Relaxed structures: Ge3Sn2SiN8

In Ge3Sn2SiN8, one Sn atom in 4 (site 1 of 2) was replaced by Al, Sb or Bi. All runs used one cell of 28 atoms, in which the atoms and the lattice relaxed.

Ge3Sn2SiN8 (Pm), relaxed in r2SCAN (VASP):
{"group": "Pm", "cell": {"a": 8.159, "b": 3.163, "c": 8.187, "beta": 118.11}, "sites": [["Ge", "1a", 0.4143, 0, 0.1847], ["Ge", "1a", 0.748, 0, 0.5736], ["Ge", "1a", 0.8459, 0, 0.2436], ["N", "1a", 0.2941, 0, 0.3342], ["N", "1a", 0.6709, 0, 0.3261], ["N", "1a", 0.7073, 0, 0.9921], ["N", "1a", 0.9982, 0, 0.7085], ["N", "1b", 0.3214, 0.5, 0.6445], ["N", "1b", 0.3515, 0.5, 0.0454], ["N", "1b", 0.6697, 0.5, 0.6276], ["N", "1b", 0.9897, 0.5, 0.3147], ["Si", "1b", 0.2343, 0.5, 0.4054], ["Sn", "1b", 0.1592, 0.5, 0.7688], ["Sn", "1b", 0.5956, 0.5, 0.8309]]}

Al substituting for Sn (site 1 of 2) in Ge3Sn2SiN8 (Pm), 1 in 4, spin-polarized, relaxed in r2SCAN (VASP):
28
Lattice="0 0 6.2443 8.1572 0.1356 0 -3.9601 7.0875 0" pbc="T T T"
Ge 5.563 1.198 0.007
Ge 2.461 1.75 0.034
N -1.115 2.108 0.008
N 4.175 2.431 0.022
Ge 4.349 4.305 0.03
N 2.615 5.083 0.008
N -1.487 7.045 0.115
N 5.603 0.182 1.561
N 1.694 2.416 1.561
Sn -0.259 2.988 1.561
N 5.277 4.814 1.561
N 0.121 4.972 1.561
Si 1.781 5.523 1.561
Al -1.473 5.97 1.561
N -1.487 7.045 3.007
Ge 5.563 1.198 3.115
Ge 2.461 1.75 3.088
N -1.115 2.108 3.114
N 4.175 2.431 3.1
Ge 4.349 4.305 3.092
N 2.615 5.083 3.114
N 5.554 0.171 4.683
N 1.727 2.274 4.683
Sn -0.194 2.858 4.683
N 0.222 4.839 4.683
N 5.198 4.751 4.683
Si 1.83 5.509 4.683
Sn -1.446 6.015 4.683

Al substituting for Sn (site 1 of 2) in Ge3Sn2SiN8 (Pm), 1 in 4, spin-polarized, relaxed in PBEsol (VASP) (doubtful):
28
Lattice="0 0 6.2415 8.1144 0.1679 0 -3.9111 7.077 0" pbc="T T T"
Ge 5.54 1.191 0.007
Ge 2.438 1.806 0.032
N -1.07 2.041 0.013
N 4.171 2.44 0.019
Ge 4.374 4.303 0.027
N 2.644 5.079 0.006
N -1.498 7.085 0.116
N 5.571 0.176 1.56
N 1.691 2.502 1.56
Sn -0.298 3.012 1.56
N 5.309 4.807 1.56
N 0.126 4.986 1.56
Si 1.8 5.498 1.56
Al -1.452 5.998 1.56
N -1.498 7.085 3.005
Ge 5.54 1.191 3.113
Ge 2.438 1.806 3.089
N -1.07 2.041 3.108
N 4.171 2.44 3.101
Ge 4.374 4.303 3.094
N 2.644 5.079 3.115
N 5.52 0.169 4.681
N 1.719 2.363 4.681
Sn -0.235 2.885 4.681
N 5.248 4.738 4.681
N 0.223 4.857 4.681
Si 1.85 5.492 4.681
Sn -1.423 6.055 4.681

Sb substituting for Sn (site 1 of 2) in Ge3Sn2SiN8 (Pm), 1 in 4, spin-polarized, relaxed in r2SCAN (VASP):
28
Lattice="0 0 6.3173 8.0118 0.3165 0 -3.7343 7.1504 0" pbc="T T T"
N -0.997 2.032 0.003
Ge 2.442 2.003 0.004
N 2.663 5.209 0.016
N 5.518 0.275 1.579
N 1.638 2.495 1.579
Sn -0.351 3.084 1.579
N 5.351 4.656 1.579
N 0.164 5.08 1.579
Si 1.829 5.668 1.579
Sb -1.519 6.241 1.579
N 2.663 5.209 3.143
N 2.701 0.188 3.162
Ge 5.514 1.295 3.162
N -0.997 2.032 3.155
Ge 2.442 2.003 3.154
N 4.169 2.566 3.189
Ge 4.354 4.383 3.161
N 5.528 0.253 4.738
N 1.669 2.444 4.738
Sn -0.272 2.998 4.738
N 5.265 4.935 4.738
N 0.285 4.959 4.738
Si 1.877 5.642 4.738
Sn -1.32 6.156 4.738
N 2.701 0.188 6.314
Ge 5.514 1.295 6.314
N 4.169 2.566 6.287
Ge 4.354 4.383 6.315

Sb substituting for Sn (site 1 of 2) in Ge3Sn2SiN8 (Pm), 1 in 4, spin-polarized, relaxed in PBEsol (VASP):
28
Lattice="0 0 6.316 7.9997 0.3191 0 -3.7264 7.1543 0" pbc="T T T"
N -0.984 1.997 0.003
Ge 2.421 2.034 0.002
N 2.678 5.207 0.013
N 5.504 0.261 1.579
N 1.631 2.541 1.579
Sn -0.377 3.08 1.579
N 5.36 4.677 1.579
N 0.176 5.07 1.579
Si 1.843 5.651 1.579
Sb -1.489 6.244 1.579
N 2.678 5.207 3.145
N 2.685 0.214 3.165
Ge 5.495 1.28 3.162
N -0.984 1.997 3.155
Ge 2.421 2.034 3.156
N 4.163 2.565 3.186
Ge 4.365 4.38 3.162
N 5.514 0.242 4.737
N 1.654 2.502 4.737
Sn -0.314 3.014 4.737
N 5.295 4.91 4.737
N 0.275 4.969 4.737
Si 1.881 5.629 4.737
Sn -1.322 6.175 4.737
N 2.685 0.214 6.309
Ge 5.495 1.28 6.312
N 4.163 2.565 6.288
Ge 4.365 4.38 6.312

Bi substituting for Sn (site 1 of 2) in Ge3Sn2SiN8 (Pm), 1 in 4, spin-polarized, relaxed in r2SCAN (VASP):
28
Lattice="0 0 6.341 8.2262 0.1455 0 -3.9867 7.1946 0" pbc="T T T"
N 5.602 0.158 1.585
N 1.795 2.432 1.585
Sn -0.176 2.88 1.585
N 5.214 4.698 1.585
N 0.362 4.837 1.585
Si 1.915 5.585 1.585
Bi -1.433 6.089 1.585
N 2.164 0.128 3.239
Ge 5.633 1.212 3.175
Ge 2.5 1.909 3.197
N -1.09 2.111 3.177
N 4.239 2.427 3.198
Ge 4.371 4.287 3.186
N 2.705 5.194 3.191
N 5.613 0.172 4.756
N 1.755 2.568 4.756
Sn -0.242 2.996 4.756
N 5.312 4.732 4.756
N 0.207 4.993 4.756
Si 1.853 5.605 4.756
Sn -1.494 6.092 4.756
N 2.164 0.128 6.272
Ge 5.633 1.212 6.336
Ge 2.5 1.909 6.314
N -1.09 2.111 6.334
N 4.239 2.427 6.314
Ge 4.371 4.287 6.326
N 2.705 5.194 6.321

Bi substituting for Sn (site 1 of 2) in Ge3Sn2SiN8 (Pm), 1 in 4, spin-polarized, relaxed in PBEsol (VASP):
28
Lattice="0 0 6.3377 8.0756 0.1832 0 -3.8809 7.2043 0" pbc="T T T"
N 5.495 0.146 1.584
N 1.735 2.545 1.584
Sn -0.27 2.959 1.584
N 5.303 4.64 1.584
N 0.343 4.894 1.584
Si 1.93 5.58 1.584
Bi -1.387 6.205 1.584
Ge 5.546 1.192 3.175
N -1.018 2.034 3.182
Ge 2.405 1.981 3.199
N 4.172 2.426 3.196
Ge 4.382 4.268 3.177
N 2.742 5.21 3.18
N 1.992 0.2 3.251
N 5.519 0.155 4.753
N 1.708 2.704 4.753
Sn -0.332 3.066 4.753
N 5.354 4.695 4.753
N 0.216 5.039 4.753
Si 1.881 5.59 4.753
Sn -1.449 6.179 4.753
N 1.992 0.2 6.255
Ge 5.546 1.192 6.331
N -1.018 2.034 6.325
Ge 2.405 1.981 6.308
N 4.172 2.426 6.31
Ge 4.382 4.268 6.329
N 2.742 5.21 6.327
